Relaxed structures: FePtNi2

In FePtNi2, every Pt atom was replaced by Mn or Rh. Each began in the structure of FePtNi2, and the atoms and the lattice relaxed within its symmetry.

FePtNi2 (P3m1), spin-polarized, relaxed in RPBE (VASP):
{"group": "P3m1", "cell": {"a": 2.666, "c": 8.45}, "sites": [["Fe", "1a", 0, 0, 0.8885], ["Ni", "1a", 0, 0, 0.361], ["Ni", "1c", "2/3", "1/3", 0.1246], ["Pt", "1c", "2/3", "1/3", 0.6259]]}

FeRhNi2 (P3m1), spin-polarized, relaxed in RPBE (VASP):
{"group": "P3m1", "cell": {"a": 2.63, "c": 8.367}, "sites": [["Fe", "1a", 0, 0, 0.8837], ["Ni", "1a", 0, 0, 0.3669], ["Ni", "1c", "2/3", "1/3", 0.1256], ["Rh", "1c", "2/3", "1/3", 0.6239]]}

FeMnNi2 (P3m1), held on the lattice of FePtNi2, spin-polarized, relaxed in PBE (Quantum ESPRESSO):
{"group": "P3m1", "cell": {"a": 2.644, "c": 8.356}, "sites": [["Fe", "1a", 0, 0, 0.8822], ["Mn", "1c", "2/3", "1/3", 0.6206], ["Ni", "1a", 0, 0, 0.3724], ["Ni", "1c", "2/3", "1/3", 0.1247]]}
